Relaxed structures: TiTaSiGe

One point defect at a time was put into TiTaSiGe: Si vacancy (8-fold site); Ti-on-Ta antisite. The perfect cell has 32 atoms. Its lattice was held, and the atoms relaxed.

A neutral Si vacancy (8-fold site) in TiTaSiGe (Pmm2), 32-atom cell, relaxed in PBEsol (GPAW):
{"group": "Fmm2", "cell": {"a": 14.058, "b": 15.256, "c": 9.272}, "sites": [["Ge", "8b", 0.25, 0.25, 0.0915], ["Ge", "8c", 0, 0.2479, 0.0869], ["Ge", "8d", 0.1226, 0, 0.3615], ["Ge", "8d", 0.1251, 0, 0.8391], ["Si", "4a", 0, 0, 0.0593], ["Si", "8d", 0.248, 0, 0.5721], ["Si", "16e", 0.1242, 0.2492, 0.3266], ["Ta", "16e", 0.1229, 0.1184, 0.6147], ["Ta", "16e", 0.125, 0.116, 0.1195], ["Ti", "8c", 0, 0.1285, 0.3713], ["Ti", "8c", 0, 0.1295, 0.8587], ["Ti", "16e", 0.2491, 0.1306, 0.8648]]}

A neutral Ti-on-Ta antisite in TiTaSiGe (Pmm2), 32-atom cell, relaxed in PBEsol (GPAW):
32
Lattice="4.6358 7.0289 0.0001 4.6358 -7.0289 0.0001 -4.6356 0 -7.6283" pbc="T T T"
Ti -0.102 -3.518 -7.538
Ti -0.099 -0.003 -7.545
Ti 4.534 0.004 -7.538
Ti -0.099 3.518 -7.545
Ge 2.044 -3.493 -5.71
Si -0.406 -1.756 -5.722
Si 4.23 -1.758 -5.722
Ge -2.591 -0.021 -5.71
Ge 2.024 -0.041 -5.712
Si -0.383 1.757 -5.729
Si 4.306 1.757 -5.71
Ge 2.024 3.555 -5.712
Ti 4.526 -3.52 -3.904
Ti -0.11 0.005 -3.904
Ti 4.527 -0.012 -3.897
Ti 4.527 3.526 -3.897
Ti 2.208 -5.272 -3.773
Ta 2.229 -1.759 -3.679
Ta 2.237 1.757 -3.749
Ta 2.229 5.273 -3.679
Ge 4.282 -5.272 -1.917
Si 1.804 -3.572 -1.922
Ge 4.382 -1.758 -1.904
Si 1.754 0.033 -1.909
Si 6.44 0.058 -1.922
Ge 4.351 1.757 -1.91
Si 1.754 3.482 -1.909
Ge 4.382 5.273 -1.904
Ta 2.23 -1.76 -0.134
Ta 6.865 -1.755 -0.134
Ta 2.232 1.757 -0.072
Ta 6.862 1.757 -0.037
